Relaxed structures: Ga3Al2Bi3Sb2

In Ga3Al2Bi3Sb2, a fraction x of the Al atoms was replaced by In. Every composition used one cell of 10 atoms with 2 of these sites, and the atoms and the lattice relaxed.

Ga3AlInBi3Sb2 (P1), relaxed in PBEsol:
10
Lattice="-3.1672 7.0527 -0.0004 3.161 7.0499 0.0023 0.0001 -7.054 -7.0791" pbc="T T T"
In -0.591 -4.957 -6.339
Bi 0.864 4.309 -5.613
Ga -0.637 -0.702 -4.868
Sb -2.132 1.378 -4.149
Ga -0.712 3.541 -3.514
Sb -2.206 5.653 -2.851
Ga -0.634 7.708 -2.203
Bi 1.032 2.839 -1.529
Al 2.572 4.98 -0.766
Bi 0.837 6.969 -0.016

Ga3AlInBi3Sb2 (P1), relaxed in HSE06:
10
Lattice="-3.1775 7.0807 -0.0002 3.1716 7.078 0.0028 -0.0004 -7.0824 -7.1019" pbc="T T T"
In -0.597 -4.972 -6.361
Bi 0.866 4.328 -5.638
Ga -0.64 -0.704 -4.889
Sb -2.143 1.386 -4.165
Ga -0.708 3.556 -3.527
Sb -2.219 5.673 -2.855
Ga -0.636 7.739 -2.202
Bi 1.035 2.85 -1.528
Al 2.574 4.994 -0.766
Bi 0.852 6.995 -0.016

Ga3In2Bi3Sb2 (C2), relaxed in PBEsol:
{"group": "C2", "cell": {"a": 14.233, "b": 6.404, "c": 10.091, "beta": 134.74}, "sites": [["Bi", "2a", 0, 0.3813, 0], ["Bi", "4c", 0.0868, 0.849, 0.7815], ["Ga", "2b", 0, 0.1117, 0.5], ["Ga", "4c", 0.1099, 0.5999, 0.3156], ["In", "4c", 0.1997, 0.0929, 0.1068], ["Sb", "4c", 0.195, 0.3367, 0.5861]]}

Ga3In2Bi3Sb2 (C2), relaxed in HSE06:
{"group": "C2", "cell": {"a": 14.3, "b": 6.428, "c": 10.132, "beta": 134.74}, "sites": [["Bi", "2a", 0, 0.3792, 0], ["Bi", "4c", 0.087, 0.8492, 0.7823], ["Ga", "2b", 0, 0.1105, 0.5], ["Ga", "4c", 0.1094, 0.5999, 0.3144], ["In", "4c", 0.2003, 0.0937, 0.1068], ["Sb", "4c", 0.1951, 0.3372, 0.5865]]}
